Relaxed structures: BeZnSnGeP4

Films of BeZnSnGeP4 with (100) faces were cut to different thicknesses. Each has the bulk's composition, and bare surfaces. Indices refer to the conventional cell of the ordered crystal (I-4). The in-plane lattice was held at the bulk's, and all atoms relaxed.

BeZnSnGeP4 (I-4), relaxed in PBEsol:
{"group": "I-4", "cell": {"a": 5.398, "c": 10.757}, "sites": [["Be", "2a", 0, 0, 0], ["Ge", "2d", 0, 0.5, 0.75], ["P", "8g", 0.221, 0.2235, 0.8751], ["Sn", "2b", 0, 0, 0.5], ["Zn", "2c", 0, 0.5, 0.25]]}

The (100) surface of BeZnSnGeP4 (I-4), 5.4 Å film, relaxed in PBEsol:
16
Lattice="10.7542 0 0 0 5.399 0 0 0 18.1123" pbc="T T F"
P 4.567 4.759 6.453
P 5.851 0.99 7.063
Ge 7.818 5.184 7.576
Be 5.125 3.051 7.686
Zn 2.961 5.343 7.935
Sn 0.813 1.984 8.226
P 3.855 1.842 8.989
P 6.65 3.706 9.002
P 9.232 0.858 9.124
P 1.273 4.392 9.11
Sn 6.19 0.715 9.886
Zn 8.338 2.756 10.178
Be 10.502 5.048 10.426
Ge 2.441 2.915 10.536
P 0.474 1.71 11.049
P 9.944 3.339 11.659

The (100) surface of BeZnSnGeP4 (I-4), 8.1 Å film, relaxed in PBEsol:
24
Lattice="10.7542 0 0 0 5.399 0 0 0 20.8113" pbc="T T F"
P 6.433 0.503 6.486
P 5.151 4.185 7.185
Sn 10.206 2.879 7.353
Be 5.563 2.101 7.675
Ge 8.219 4.979 7.833
Zn 3.045 4.914 8.103
P 3.837 1.541 8.88
P 6.472 3.795 8.981
P 1.113 4.112 9.062
P 9.324 1.173 9.188
Sn 5.194 0 10.406
Be 10.728 0 10.406
Ge 2.403 2.699 10.406
Zn 8.133 2.699 10.406
P 9.324 4.226 11.624
P 1.113 1.287 11.749
P 6.472 1.604 11.83
P 3.837 3.858 11.932
Zn 3.045 0.485 12.708
Ge 8.219 0.42 12.979
Be 5.563 3.298 13.136
Sn 10.206 2.52 13.458
P 5.151 1.214 13.626
P 6.433 4.896 14.325

The (100) surface of BeZnSnGeP4 (I-4), 10.8 Å film, relaxed in PBEsol:
32
Lattice="10.7542 0 0 0 5.399 0 0 0 23.5102" pbc="T T F"
P 4.807 4.517 6.699
P 6.214 0.661 6.978
Sn 10.308 2.944 7.327
Be 5.503 2.702 7.72
Ge 8.208 5.05 7.82
Zn 2.934 5.214 7.924
P 4.014 1.606 8.914
P 1.185 4.191 9.021
P 9.376 1.265 9.092
P 6.785 3.711 9.115
Be 10.701 0.073 10.311
Ge 2.597 2.821 10.345
Sn 5.38 5.364 10.41
Zn 8.104 2.539 10.575
P 1.294 1.279 11.5
P 9.377 4.201 11.607
P 4 3.897 11.903
P 6.671 1.421 12.01
Zn 2.727 0.16 12.935
Sn 0.003 2.735 13.1
Be 5.324 2.627 13.199
Ge 7.974 5.278 13.165
P 3.999 1.435 14.419
P 1.408 4.387 14.395
P 6.562 3.907 14.49
P 9.391 1.094 14.596
Zn 8.311 2.884 15.586
Ge 2.831 3.049 15.69
Be 0.126 5.396 15.79
Sn 4.931 5.154 16.183
P 0.837 2.038 16.532
P 10.184 3.582 16.811

The (100) surface of BeZnSnGeP4 (I-4), 13.5 Å film, relaxed in PBEsol:
40
Lattice="10.7542 0 0 0 5.399 0 0 0 26.2092" pbc="T T F"
P 4.803 4.533 6.657
P 6.195 0.685 6.999
Sn 10.301 2.959 7.33
Be 5.494 2.737 7.721
Ge 8.198 5.09 7.824
Zn 2.953 5.183 7.934
P 4.014 1.6 8.906
P 1.204 4.148 9.031
P 9.406 1.276 9.1
P 6.787 3.74 9.113
Be 10.747 0.067 10.303
Ge 2.594 2.764 10.364
Sn 5.372 5.38 10.415
Zn 8.144 2.606 10.558
P 1.317 1.218 11.555
P 9.454 4.234 11.604
P 3.948 3.916 11.889
P 6.685 1.478 11.963
Zn 2.615 0 13.105
Ge 8.069 0 13.105
Sn 0.008 2.699 13.105
Be 5.29 2.699 13.105
P 6.685 3.921 14.246
P 3.948 1.483 14.32
P 9.454 1.165 14.605
P 1.317 4.181 14.654
Zn 8.144 2.793 15.651
Sn 5.372 0.019 15.794
Ge 2.594 2.635 15.845
Be 10.747 5.332 15.907
P 6.787 1.659 17.097
P 9.406 4.123 17.109
P 1.204 1.251 17.179
P 4.014 3.799 17.303
Zn 2.953 0.216 18.276
Ge 8.198 0.309 18.385
Be 5.494 2.662 18.489
Sn 10.301 2.44 18.879
P 6.195 4.714 19.21
P 4.803 0.866 19.552
